Cd5SSeTe3 (R3m)

The starting structure is that of Cd5STe4 (R3m), with 1/4 of the Te replaced by Se in one ordered arrangement.

How was it computed?
VASP relaxed the cell in r2SCAN, with PBE PAW potentials (S, Se, Cd, Te), a 450 eV cutoff, Gaussian smearing of 0.02 eV. That geometry also served for the hybrid HSE06 (VASP). A copy was also relaxed with PBEsol (VASP) and the machine-learned potential MACE-MPA-0.

Computing times, on virtual CPUs of a shared Intel Xeon server
Method | k-points | One run
r2SCAN (VASP) | 7×7×7 | 4.1 min on 6 CPUs
PBEsol (VASP) | 7×7×7 | 2.8 min on 4 CPUs
SCAN+rVV10 (VASP) | 7×7×7 | 7 min on 2 CPUs
SCAN (VASP) | 7×7×7 | 34 min on 2 CPUs
HSE06 (VASP) | 4×4×4 | 19 min on 16 CPUs
MACE-MPA-0 | n/a | under 1 s on 1 CPU
One run is the wall time to compute the 10-atom cell from scratch, at fixed geometry with those k-points, plus any analysis of its bands, orbitals and charges, which differs between methods.

Spin-orbit coupling is left out of the properties listed below, though the crystal holds Te. The formation energy's elemental references include the S8 molecule.

Where are the atoms?
The crystal is trigonal, R3m (No. 160, hexagonal axes), with a = 4.483 Å, c = 54.964 Å. Its sites are S 3a (0, 0, 0.9501); Se 3a (0, 0, 0.7485); Cd 3a (0, 0, 0.9964), 3a (0, 0, 0.6050), 3a (0, 0, 0.2007), 3a (0, 0, 0.7967), 3a (0, 0, 0.4007); Te 3a (0, 0, 0.5534), 3a (0, 0, 0.1494), 3a (0, 0, 0.3491).

What does the calculation predict?
Band gap (eV): r2SCAN gives 0.58, HSE06 gives 1.00, PBEsol gives 0.12
Formation energy (eV/atom): r2SCAN gives −0.614, PBEsol gives −0.431, MACE-MPA-0 gives −0.519
Volume per atom (Å³): r2SCAN gives 31.88, PBEsol gives 31.07, MACE-MPA-0 gives 33.27
Bulk modulus (GPa): MACE-MPA-0 gives 37
Harmonic-mean electron mass (m_e): r2SCAN gives 0.096
Harmonic-mean hole mass (m_e): r2SCAN gives 0.23

In r2SCAN the gap is direct; the valence edge is mainly Te p.

What is known of its stability?
At 0 K, MACE-MPA-0 finds no imaginary vibration in a supercell of 40 atoms.